Relaxed structures: Ga4N3As

In Ga4N3As, one Ga atom in 16 (next to 3 N) was replaced by Mg or Pb. All runs used one cell of 32 atoms, in which the atoms and the lattice relaxed.

Mg substituting for Ga (next to 3 N) in Ga4N3As (Cm), 1 in 16, relaxed in r2SCAN:
32
Lattice="0 6.6545 0 2.8187 -3.3272 -5.2323 -9.9247 -3.3272 -5.2111" pbc="T T T"
Ga -7.248 -4.991 -9.635
Ga -7.21 -1.664 -9.629
N -5.614 -4.991 -8.574
N -5.599 -1.664 -8.544
Ga -5.522 -3.345 -7.359
Ga -5.522 0.018 -7.359
Ga -9.074 -3.328 -6.775
Ga -9.074 0.001 -6.775
Ga -2.745 1.664 -6.821
Mg -2.759 -1.664 -6.595
N -3.778 -3.419 -6.365
N -3.778 0.092 -6.365
N -0.868 1.664 -6.076
N -7.245 -3.329 -6.026
N -0.751 -1.664 -6.047
N -7.245 0.002 -6.026
Ga -0.773 -0.004 -4.994
Ga -0.773 3.331 -4.994
Ga -7.161 -1.664 -4.949
Ga -7.13 1.664 -4.947
Ga -3.712 0.089 -4.439
Ga -3.712 3.238 -4.439
As -5.118 -1.664 -3.852
As 1.224 0.018 -3.827
As 1.224 3.309 -3.827
As -5.206 1.664 -3.696
N -2.055 0.008 -3.37
N -2.055 3.319 -3.37
Ga -2.022 4.991 -2.193
Ga -2.01 1.664 -2.138
N -0.162 4.991 -1.153
N -0.147 1.664 -1.146

Mg substituting for Ga (next to 3 N) in Ga4N3As (Cm), 1 in 16, relaxed in PBEsol:
32
Lattice="0 6.6387 0 2.8135 -3.3193 -5.2295 -9.9269 -3.3193 -5.2196" pbc="T T T"
Ga -7.247 -4.979 -9.641
Ga -7.202 -1.66 -9.638
N -5.614 -4.979 -8.58
N -5.596 -1.66 -8.547
Ga -5.531 -3.337 -7.363
Ga -5.531 0.018 -7.363
Ga -9.08 -3.32 -6.783
Ga -9.08 0.001 -6.783
Ga -2.752 1.66 -6.828
Mg -2.777 -1.66 -6.56
N -3.793 -3.418 -6.363
N -3.793 0.099 -6.363
N -0.755 -1.66 -6.055
N -0.874 1.66 -6.087
N -7.246 -3.321 -6.042
N -7.246 0.002 -6.042
Ga -7.162 -1.66 -4.958
Ga -0.779 -0.002 -5.001
Ga -7.13 1.66 -4.961
Ga -0.779 3.322 -5.001
Ga -3.71 0.109 -4.435
Ga -3.71 3.21 -4.435
As -5.114 -1.66 -3.863
As 1.217 0.022 -3.83
As 1.217 3.298 -3.83
As -5.23 1.66 -3.669
N -2.051 0.011 -3.372
N -2.051 3.308 -3.372
Ga -2.024 4.979 -2.197
Ga -2.004 1.66 -2.139
N -0.167 4.979 -1.158
N -0.151 1.66 -1.147

Pb substituting for Ga (next to 3 N) in Ga4N3As (Cm), 1 in 16, relaxed in r2SCAN:
32
Lattice="0 6.8861 0 2.8232 -3.4431 -5.1779 -10.0145 -3.4431 -5.1963" pbc="T T T"
Ga -7.381 -5.165 -9.599
Ga -7.34 -1.722 -9.545
N -5.735 -5.165 -8.513
N -5.692 -1.722 -8.441
Ga -5.695 -3.499 -7.305
Ga -5.695 0.056 -7.305
Ga -2.782 1.722 -6.759
Pb -2.783 -1.722 -6.7
N -3.915 -3.642 -6.311
N -3.915 0.199 -6.311
N -7.35 -3.451 -5.953
N -0.617 -1.722 -5.957
N -7.35 0.008 -5.953
N -0.903 1.722 -6
Ga -7.263 -1.722 -4.902
Ga -0.75 0.023 -4.915
Ga -7.304 1.722 -4.893
Ga -0.75 3.42 -4.915
Ga -3.738 -0.002 -4.335
Ga -3.738 3.445 -4.335
As -5.175 1.722 -3.974
As -5.17 -1.722 -3.848
As 1.278 0.01 -3.812
As 1.278 3.433 -3.812
N -2.051 -0.001 -3.328
N -2.051 3.445 -3.328
Ga -1.987 5.165 -2.155
Ga -1.923 1.722 -2.139
Ga 0.849 -0.005 -1.555
Ga 0.849 3.448 -1.555
N -0.105 1.722 -1.181
N -0.141 5.165 -1.156

Pb substituting for Ga (next to 3 N) in Ga4N3As (Cm), 1 in 16, relaxed in PBEsol:
32
Lattice="0 6.8691 0 2.8216 -3.4346 -5.1787 -10.0102 -3.4346 -5.198" pbc="T T T"
Ga -7.365 -5.152 -9.582
Ga -7.337 -1.717 -9.533
N -5.722 -5.152 -8.488
N -5.683 -1.717 -8.427
Ga -5.694 -3.48 -7.292
Ga -5.694 0.046 -7.292
Pb -2.757 -1.717 -6.882
Ga -2.776 1.717 -6.723
N -3.876 -3.578 -6.31
N -3.876 0.143 -6.31
N -7.356 -3.435 -5.953
N -0.674 -1.717 -5.963
N -7.356 0.001 -5.953
N -0.904 1.717 -5.985
Ga -7.273 -1.717 -4.899
Ga -0.767 0.019 -4.91
Ga -7.339 1.717 -4.902
Ga -0.767 3.416 -4.91
Ga -3.701 -0.053 -4.331
Ga -3.701 3.487 -4.331
As -5.125 1.717 -4.173
As -5.191 -1.717 -3.818
As 1.266 0.005 -3.806
As 1.266 3.429 -3.806
N -2.042 -0.008 -3.302
N -2.042 3.443 -3.302
Ga -1.937 1.717 -2.126
Ga -1.983 5.152 -2.124
Ga 0.833 -0.002 -1.546
Ga 0.833 3.436 -1.546
N -0.125 1.717 -1.169
N -0.144 5.152 -1.139
